Crystal record: HfZrTiPd2Ni2As4 (Pm)

This crystal was modelled from Zr2TiPd2Ni2As4 (Pm) by replacing 50% of the Zr by Hf in an ordered pattern.

How was it computed?
We optimised the atoms and lattice with plane-wave r2SCAN in VASP, keeping the symmetry. For comparison we relaxed it with PBEsol (VASP), the machine-learned potential PET-OMat-S and SG4 (VASP).

Computing times, on virtual CPUs of a shared Intel Xeon server
Method | k-points | One run
r2SCAN (VASP) | 4×7×4 | not given
r2SCAN (GPAW) | 4×7×4 | 10 min on 8 CPUs
PBEsol (VASP) | 4×7×4 | not given
SG4 (VASP) | 4×7×4 | not given
mBJ (VASP) | 4×7×4 | not given
HSE06 (VASP) | 2×4×2 | not given
HSEsol (VASP) | 2×4×2 | not given
PET-OMat-S | n/a | under 1 s on 1 CPU
One run is the wall time to compute the 11-atom cell from scratch, at fixed geometry with those k-points, plus any analysis of its bands, orbitals and charges, which differs between methods.

The properties listed below are for a state with no moment on Ni. SG4 is a GGA for solids, built on the semiclassical atom's expansion to fourth order.

Where are the atoms?
The crystal is monoclinic (Pm). Its primitive cell in POSCAR format:
HfZrTiPd2Ni2As4
1.0
6.4442 0 0.0018
0 3.8238 0
-0.1022 0 7.3652
Ti Ni As Hf Zr Pd
1 2 4 1 1 2
Direct
0.4904 0 0.8728
0.0877 0 0.64
0.8458 0.5 0.7504
0.7038 0 0.5929
0.2162 0 0.3368
0.7085 0.5 0.0481
0.2252 0.5 0.7837
0.0015 0 0.9981
0.926 0.5 0.3868
0.6055 0 0.2636
0.3063 0.5 0.1268

What does the calculation predict?
Formation energy (eV/atom): r2SCAN gives −0.849, PBEsol gives −0.825, PET-OMat-S gives −0.752
Volume per atom (Å³): r2SCAN gives 16.50, PBEsol gives 16.14, PET-OMat-S gives 16.80, SG4 gives 16.10
Bulk modulus (GPa): PET-OMat-S gives 128

It has no band gap in r2SCAN.

What is known of its stability?
At 0 K, PET-OMat-S finds no imaginary vibration in a supercell of 44 atoms.